Computed properties of Sb2AsPO10 (C2)

Sb2AsPO10 was derived from SbPO5 (C2/c) by replacing 50% of the P by As in an ordered pattern.

How was it computed?
PBE: plane-wave DFT (GPAW), gave the structure
HSE06@PBE: hybrid DFT (GPAW), at the PBE geometry
SevenNet-l3i5: machine-learned potential, relaxed for itself

Computing times, on virtual CPUs of a shared server
Method | k-points | One run
PBE (GPAW) | 5×5×4 | 3.5 min on 6 CPUs
mBJ (VASP) | 5×5×4 | not given
HSE06@PBE (GPAW) | 3×3×2 | 3.1 min on 4 CPUs
SevenNet-l3i5 | n/a | 1.3 s on 1 CPU
One run is the wall time to compute the 14-atom cell from scratch, at fixed geometry with those k-points, plus any analysis of its bands, orbitals and charges, which differs between methods.

The formation energy's elemental references include orthorhombic P.

What does the calculation predict?
Property | Method and value
Band gap (eV) | PBE gives 2.24, HSE06@PBE gives 3.89
Formation energy (eV/atom) | PBE gives −1.440, SevenNet-l3i5 gives −1.483
Volume per atom (Å³) | PBE gives 13.44, SevenNet-l3i5 gives 13.45
Bulk modulus (GPa) | SevenNet-l3i5 gives 80

In PBE the gap is direct; the valence edge is mainly O p; the conduction edge is mainly O p and Sb s.

What is known of its stability?
At 0 K, SevenNet-l3i5 finds no imaginary vibration in a supercell of 56 atoms. Its PBE energy of mixing from SbPO5 and SbAsO5 in the C2/c structure is +8 meV/atom.

Where are the atoms?
The crystal is monoclinic (C2). Its primitive cell in fractional coordinates:
a, b, c = 5.451, 5.451, 7.169 Å; α, β, γ = 105.65°, 105.65°, 102°
O 0.2502 0.3656 0.0711
O 0.6344 0.7498 0.4289
O 0.7508 0.6143 0.9054
O 0.3857 0.2492 0.5946
O 0.0878 0.9122 0.75
O 0.913 0.087 0.25
O 0.0972 0.6774 0.3764
O 0.3226 0.9028 0.1236
O 0.8764 0.3149 0.6291
O 0.6851 0.1236 0.8709
As 0.3246 0.6754 0.25
P 0.6757 0.3243 0.75
Sb 0.0017 0.0053 0.5037
Sb 0.9947 0.9983 0.9963